Computed properties of Ga2Al2PSb3 (C2)

Ga2Al2PSb3 was built from Ga2Al2AsSb3 (C2; itself made from GaSb by substitution) by replacing As by P.

How was it computed?
r2SCAN: meta-GGA DFT (VASP), gave the structure
HSE06: hybrid DFT (VASP), at the r2SCAN geometry
PBEsol: plane-wave DFT (VASP), relaxed for itself

Computing times, on virtual CPUs of a shared Intel Xeon server
Method | k-points | One run
r2SCAN (VASP) | 5×5×5 | 4.4 min on 2 CPUs
PBEsol (VASP) | 5×5×5 | 2.8 min on 1 CPU
LAK (VASP) | 5×5×5 | 5.4 min on 2 CPUs
TM (VASP) | 5×5×5 | 4 min on 2 CPUs
HSE06 (VASP) | 3×3×3 | 2.8 min on 16 CPUs
HSEsol (VASP) | 3×3×3 | 2.3 min on 16 CPUs
One run is the wall time to compute the 8-atom cell from scratch, at fixed geometry with those k-points, plus any analysis of its bands, orbitals and charges, which differs between methods.

Spin-orbit coupling is left out of the properties listed below, though the crystal holds Sb. The formation energy's elemental references include orthorhombic P. The hardness isn't simulated, but is estimated as 0.151 times the shear modulus, by Teter's empirical rule. In tests on known covalent crystals, that was typically within 20% of the measured hardness, and at times 50% off. It leaves out the hardening of real samples by alloying, dopants and other defects.

Where are the atoms?
Monoclinic, C2 (No. 5), with a = 13.350 Å, b = 5.984 Å, c = 5.983 Å, β = 116.6°
Al 4c (0.1170, 0.105, 0.387)
Ga 4c (0.3809, 0.145, 0.150)
P 2b (0, 0.873, 1/2)
Sb 2a (0, 0.378, 0), 4c (0.2500, 0.875, 0.250)

What is known of its stability?
At 0 K, PBEsol finds no imaginary vibration at the zone centre.

What does the calculation predict?
Property | r2SCAN | HSE06 | PBEsol
Band gap (eV) | 1.12 | 1.44 | 0.77
Formation energy (eV/atom) | −0.306 | n/a | −0.179
Volume per atom (Å³) | 26.71 | n/a | 26.49
Bulk modulus (GPa) | 62 | n/a | 60
Vickers hardness estimate (GPa) | 5.7 | n/a | 5.1
Harmonic-mean electron mass (m_e) | 0.178 | n/a | n/a

In r2SCAN the valence edge is mainly Sb p. Local-orbital vdW-DF2 in the program SIESTA disagrees on the band gap, giving 0.04 eV.